Relaxed structures: Y3ScCu4

In Y3ScCu4, one Sc atom in 4 was replaced by Ca or Sr. All runs used one cell of 32 atoms, in which the atoms and the lattice relaxed.

Ca substituting for Sc in Y3ScCu4 (Im-3m), 1 in 4, relaxed in PBE:
{"group": "Fm-3m", "cell": {"a": 13.787}, "sites": [["Ca", "4a", 0, 0, 0], ["Cu", "32f", 0.1258, 0.1258, 0.3742], ["Cu", "32f", 0.1322, 0.1322, 0.1322], ["Sc", "4b", 0, 0, 0.5], ["Sc", "8c", 0.25, 0.25, 0.25], ["Y", "24d", 0, 0.25, 0.25], ["Y", "24e", 0, 0, 0.2509]]}

Sr substituting for Sc in Y3ScCu4 (Im-3m), 1 in 4, relaxed in PBE:
{"group": "Fm-3m", "cell": {"a": 13.833}, "sites": [["Cu", "32f", 0.1268, 0.1268, 0.3732], ["Cu", "32f", 0.1342, 0.1342, 0.1342], ["Sc", "4b", 0, 0, 0.5], ["Sc", "8c", 0.25, 0.25, 0.25], ["Sr", "4a", 0, 0, 0], ["Y", "24d", 0, 0.25, 0.25], ["Y", "24e", 0, 0, 0.2535]]}
